Relaxed structures: Ti2CN

One point defect at a time was put into Ti2CN: C vacancy; N-on-C antisite; N vacancy. The perfect cell has 28 atoms. Its lattice was held, and the atoms relaxed.

A neutral C vacancy in Ti2CN (R-3m), 28-atom cell, relaxed in PBEsol (Quantum ESPRESSO):
{"group": "R-3", "cell": {"a": 7.942, "c": 14.744}, "sites": [["C", "18f", 0.0492, 0.2407, 0.6668], ["N", "3b", 0, 0, 0.5], ["N", "18f", 0.0463, 0.2382, 0.1664], ["Ti", "6c", 0, 0, 0.251], ["Ti", "18f", 0.0455, 0.2381, 0.4152], ["Ti", "18f", 0.0465, 0.2481, 0.9126]]}

A neutral N-on-C antisite in Ti2CN (R-3m), 28-atom cell, relaxed in PBEsol (Quantum ESPRESSO):
{"group": "R-3", "cell": {"a": 7.942, "c": 14.744}, "sites": [["C", "18f", 0.0482, 0.2389, 0.6667], ["N", "3a", 0, 0, 0], ["N", "3b", 0, 0, 0.5], ["N", "18f", 0.0466, 0.2379, 0.1666], ["Ti", "6c", 0, 0, 0.2506], ["Ti", "18f", 0.0472, 0.2389, 0.9173], ["Ti", "18f", 0.0476, 0.2383, 0.4162]]}

A neutral N vacancy in Ti2CN (R-3m), 28-atom cell, relaxed in PBEsol (Quantum ESPRESSO):
{"group": "R-3", "cell": {"a": 7.942, "c": 14.744}, "sites": [["C", "3a", 0, 0, 0], ["C", "18f", 0.0471, 0.238, 0.6662], ["N", "18f", 0.0482, 0.2394, 0.1666], ["Ti", "6c", 0, 0, 0.2503], ["Ti", "18f", 0.0443, 0.2375, 0.9164], ["Ti", "18f", 0.0472, 0.2476, 0.414]]}
